Computed properties of Cu3NiAl8 (Pm-3m)

Cu3NiAl8 was modelled from PtAl2 (Fm-3m) by replacing 25% of the Pt by Ni in an ordered pattern, then replacing Pt by Cu.

How was it computed?
Our DFT code relaxed the cell in r2SCAN, with our DFT code's soft PAW datasets, plane waves to 500 eV, Gaussian smearing of 0.1 eV. A copy was also relaxed with the hybrid HSE06 (our DFT code), PBEsol (our DFT code) and the machine-learned potential PET-OMat-S.

Computing times, on virtual CPUs of a shared AMD EPYC server
Method | k-points | One run
r2SCAN (our DFT code) | 6×6×6 | 32 s on 1 CPU
PBEsol (our DFT code) | 6×6×6 | 18 s on 1 CPU
MS-B86bl (VASP) | 6×6×6 | not given
r2SCAN+rVV10 (our DFT code) | 6×6×6 | 21 s on 1 CPU
HSE06 (our DFT code) | 6×6×6 | 49 s on 6 CPUs
PET-OMat-S | n/a | under 1 s on 1 CPU
One run is the wall time to compute the 12-atom cell from scratch, at fixed geometry with those k-points, plus any analysis of its bands, orbitals and charges, which differs between methods.

The properties listed below are for a state with no moment on Ni. HSE06 tends to make a metal's bands too wide and its moments too large, so a GGA is often nearer to measurement. The density of states is a broadened average over interpolated bands, and can be 20% or more from the value at the Fermi level itself.

What does the calculation predict?
Property | r2SCAN | HSE06 | PBEsol | PET-OMat-S
Formation energy (eV/atom) | −0.285 | −0.258 | −0.260 | −0.257
Volume per atom (Å³) | 15.52 | 15.69 | 15.46 | 15.85
Bulk modulus (GPa) | n/a | 103 | 108 | 93
Density of states within 0.4 eV of E_F (states/eV per atom) | 0.27 | 0.23 | 0.29 | n/a
Highest phonon at Γ (cm⁻¹) | 335 | 327 | 334 | 323

It has no band gap in r2SCAN, and the states at the Fermi level are mainly Al p. It has none in HSE06 either. With 7×7×7 k-points in place of 6×6×6, r2SCAN gives a density of states within 0.4 eV of E_F of 0.33 states/eV per atom.

What is known of its stability?
At 0 K, r2SCAN finds no imaginary vibration at the zone centre.

Where are the atoms?
{"space_group": "Pm-3m (No. 221)", "abc_angstrom": [5.711, 5.711, 5.711], "angles": [90, 90, 90], "sites": [["Al", "8g", 0.2455, 0.2455, 0.2455], ["Ni", "1a", 0, 0, 0], ["Cu", "3c", 0, 0.5, 0.5]]}